Relaxed structures: TiCoCu2

In TiCoCu2, every Co atom was replaced by Al or Mo. Each began in the structure of TiCoCu2, and the atoms and the lattice relaxed within its symmetry.

TiAlCu2 (P4mm), held on the lattice of TiCoCu2, relaxed in PBEsol (VASP):
{"group": "P4mm", "cell": {"a": 3.037, "c": 5.25}, "sites": [["Al", "1a", 0, 0, 0.3512], ["Cu", "1a", 0, 0, 0.8871], ["Cu", "1b", 0.5, 0.5, 0.1213], ["Ti", "1b", 0.5, 0.5, 0.6404]]}
